Relaxed structures: Li7TaO6

A uniaxial stress strained Li7TaO6 along [0001]. Positive strain is tensile. Indices refer to the conventional cell of the ordered crystal (R3). The atoms and the rest of the lattice relaxed, so that the only stress is the imposed one.

Li7TaO6 (R3), relaxed in LDA (Quantum ESPRESSO):
{"group": "R3", "cell": {"a": 5.435, "c": 14.394}, "sites": [["Li", "3a", 0, 0, 0.6551], ["Li", "9b", 0.0073, 0.3882, 0.1162], ["Li", "9b", 0.016, 0.7281, 0.2176], ["O", "9b", 0.0469, 0.6777, 0.7492], ["O", "9b", 0.0532, 0.3517, 0.5854], ["Ta", "3a", 0, 0, 0.001]]}

Li7TaO6 (R3), +1.5% uniaxial strain along [0001], relaxed in LDA (Quantum ESPRESSO):
{"group": "R3", "cell": {"a": 5.412, "c": 14.61}, "sites": [["Li", "3a", 0, 0, 0.6555], ["Li", "9b", 0.0069, 0.3871, 0.1165], ["Li", "9b", 0.0156, 0.7266, 0.2172], ["O", "9b", 0.047, 0.6782, 0.749], ["O", "9b", 0.0531, 0.3519, 0.5857], ["Ta", "3a", 0, 0, 0.0011]]}

Li7TaO6 (R3), +3% uniaxial strain along [0001], relaxed in LDA (Quantum ESPRESSO):
{"group": "R3", "cell": {"a": 5.39, "c": 14.826}, "sites": [["Li", "3a", 0, 0, 0.6559], ["Li", "9b", 0.0066, 0.386, 0.1165], ["Li", "9b", 0.0153, 0.7251, 0.217], ["O", "9b", 0.0469, 0.6786, 0.7486], ["O", "9b", 0.0529, 0.3522, 0.586], ["Ta", "3a", 0, 0, 0.0011]]}

Li7TaO6 (R3), +4.5% uniaxial strain along [0001], relaxed in LDA (Quantum ESPRESSO):
{"group": "R3", "cell": {"a": 5.37, "c": 15.042}, "sites": [["Li", "3a", 0, 0, 0.6563], ["Li", "9b", 0.0065, 0.385, 0.1164], ["Li", "9b", 0.015, 0.7237, 0.217], ["O", "9b", 0.0467, 0.6789, 0.7482], ["O", "9b", 0.0526, 0.3524, 0.5864], ["Ta", "3a", 0, 0, 0.0011]]}

Li7TaO6 (R3), +4.5% uniaxial strain along [0001], other dimensions held, relaxed in LDA (Quantum ESPRESSO):
{"group": "R3", "cell": {"a": 5.435, "c": 15.042}, "sites": [["Li", "3a", 0, 0, 0.3454], ["Li", "9b", 0.0527, 0.3387, 0.2174], ["Li", "9b", 0.0578, 0.6816, 0.4492], ["O", "9b", 0.0117, 0.7154, 0.9183], ["O", "9b", 0.0206, 0.3883, 0.7466], ["Ta", "3a", 0, 0, 0.9986]]}
